FeCrB7C (Pm)

FeCrB7C was built from VCrB7C (Pm; itself made from CrB4 by substitution) by replacing V by Fe.

PBEsol: plane-wave DFT (Quantum ESPRESSO), gave the structure
MACE-MPA-0: machine-learned potential, relaxed for itself

Computing times, on virtual CPUs of a shared server
Method | k-points | One run
PBEsol (Quantum ESPRESSO) | 7×11×6 | 2.4 min on 2 CPUs
r2SCAN (VASP) | 7×11×6 | not given
MACE-MPA-0 | n/a | under 1 s on 1 CPU
One run is the wall time to compute the 10-atom cell from scratch, at fixed geometry with those k-points, plus any analysis of its bands, orbitals and charges, which differs between methods.

The density of states is a broadened average over interpolated bands, and can be 20% or more from the value at the Fermi level itself. The properties listed below are for a state with no moment on Cr or Fe. The formation energy's elemental references include diamond-cubic C.

data_FeCrB7C
_symmetry_space_group_name_H-M 'Pm'
_symmetry_Int_Tables_number 6
_cell_length_a 4.634
_cell_length_b 2.868
_cell_length_c 5.291
_cell_angle_alpha 90
_cell_angle_beta 90.26
_cell_angle_gamma 90
loop_
_atom_site_label
_atom_site_fract_x
_atom_site_fract_y
_atom_site_fract_z
B1 0.6629 0.5 0.1419
B2 0.3392 0.5 0.87
B3 0.1527 0 0.3702
B4 0.8388 0 0.6186
B5 0.7349 0.5 0.8159
B6 0.2647 0.5 0.1854
B7 0.2428 0 0.6803
C1 0.7627 0 0.3156
Fe1 0.4986 0.5 0.5018
Cr1 0.0026 0 0.0003

Formation energy (eV/atom): PBEsol gives −0.117, MACE-MPA-0 gives −0.122
Volume per atom (Å³): PBEsol gives 7.03, MACE-MPA-0 gives 7.13
Bulk modulus (GPa): MACE-MPA-0 gives 246
Density of states at E_F (states/eV per atom): PBEsol gives 0.37

It has no band gap in PBEsol, and the states at the Fermi level are mainly Fe d, B p and Cr d.

At 0 K, MACE-MPA-0 finds no imaginary vibration in a supercell of 80 atoms.